Relaxed structures: Si3GeSn2

Shear strain was applied to Si3GeSn2 between [001] and [110]. The strain is the decrease of the right angle between them, in hundredths of a radian. Indices refer to the conventional cell of the ordered crystal (I-4m2). On the cubic axes of the simpler crystal in which Ge and Sn aren't told apart, [001] is of the type <100> and [110] is of the type <100>. Only the atoms relaxed in the strained cells.

Si3GeSn2 (I-4m2), +2.25% shear strain between [001] and [110], relaxed in PBEsol (GPAW):
{"group": "C2", "cell": {"a": 5.847, "b": 5.847, "c": 9.193, "beta": 107.25}, "sites": [["Ge", "2b", 0, 0.7497, 0.5], ["Si", "2a", 0, 0.5024, 0], ["Si", "4c", 0.1754, 0.0013, 0.3486], ["Sn", "4c", 0.1619, 0.2477, 0.8261]]}

Si3GeSn2 (I-4m2), +4.5% shear strain between [001] and [110], relaxed in PBEsol (GPAW):
{"group": "C2", "cell": {"a": 5.848, "b": 5.847, "c": 9.132, "beta": 106.08}, "sites": [["Ge", "2b", 0, 0.7494, 0.5], ["Si", "2a", 0, 0.5048, 0], ["Si", "4c", 0.1765, 0.0025, 0.3486], ["Sn", "4c", 0.1608, 0.2454, 0.8261]]}

Si3GeSn2 (I-4m2), +6.75% shear strain between [001] and [110], relaxed in PBEsol (GPAW):
{"group": "C2", "cell": {"a": 5.85, "b": 5.847, "c": 9.072, "beta": 104.9}, "sites": [["Ge", "2b", 0, 0.749, 0.5], ["Si", "2a", 0, 0.5072, 0], ["Si", "4c", 0.1776, 0.0038, 0.3485], ["Sn", "4c", 0.1597, 0.243, 0.8261]]}
